Relaxed structures: YAlO3

One point defect at a time was put into YAlO3: Y-on-Al antisite; Li interstitial; H interstitial. The perfect cell has 40 atoms. Its lattice was held, and the atoms relaxed.

A neutral Y-on-Al antisite in YAlO3 (R32), 40-atom cell, relaxed in PBEsol (VASP):
{"group": "R3", "cell": {"a": 10.67, "c": 13.768}, "sites": [["Al", "3a", 0, 0, 0.6047], ["Al", "9b", 0.0037, 0.4974, 0.6001], ["Al", "9b", 0.1671, 0.8327, 0.7292], ["O", "9b", 0.0041, 0.6606, 0.6715], ["O", "9b", 0.005, 0.1623, 0.6705], ["O", "9b", 0.017, 0.8725, 0.5091], ["O", "9b", 0.0391, 0.3408, 0.8275], ["O", "9b", 0.0409, 0.8333, 0.8341], ["O", "9b", 0.1389, 0.4703, 0.0007], ["O", "9b", 0.1708, 0.4934, 0.6593], ["O", "9b", 0.1746, 0.6984, 0.8424], ["Y", "3a", 0, 0, 0.1029], ["Y", "3a", 0, 0, 0.3798], ["Y", "3a", 0, 0, 0.8823], ["Y", "9b", 0.1689, 0.8293, 0.2209], ["Y", "9b", 0.1691, 0.3423, 0.4449]]}

A neutral H interstitial in YAlO3 (R32), 40-atom cell, spin-polarized, relaxed in PBEsol (VASP):
41
Lattice="0 -6.1601 -4.5895 -5.3348 3.08 -4.5895 5.3348 3.08 -4.5895" pbc="T T T"
Y 0.019 0.025 -11.15
Al 2.643 -1.477 -10.234
Al 0.076 3.038 -10.157
Al -2.546 -1.543 -10.082
O 0.94 -1.376 -9.379
O -1.581 -0.118 -9.279
O 0.844 1.442 -9.339
O -1.682 3.16 -9.15
H 2.966 -2.745 -8.331
Al 0.073 -0.045 -8.188
Y 2.917 1.591 -7.616
Y 0.189 -3.445 -7.355
Y -2.934 1.611 -7.174
O 2.328 -3.161 -7.133
O -3.902 -0.299 -7.108
O 1.835 3.422 -7.105
O -3.204 -3.349 -6.991
O -0.397 -1.401 -6.886
O 4.474 -1.094 -6.922
O -0.831 1.074 -6.875
O -1.226 4.425 -6.89
O 1.476 0.169 -6.836
Y -2.421 -1.507 -6.188
Y 0.069 2.904 -6.061
Y 2.608 -1.45 -5.859
Al 0.069 -0.012 -5.382
O 0.977 -4.121 -5.024
O -3.995 1.309 -5.003
O -1.658 -3.069 -4.667
O -1.803 3.003 -4.65
O 3.221 3.121 -4.717
O -1.646 -0.031 -4.616
O 0.945 1.474 -4.542
O 0.904 -1.419 -4.431
Al 0.056 -3.112 -3.768
Al -2.624 1.508 -3.764
Al 2.739 1.403 -3.673
O 1.779 0.548 -2.251
O -1.257 1.265 -2.251
O -0.481 -1.736 -2.185
Y 0.041 0.017 -0.863
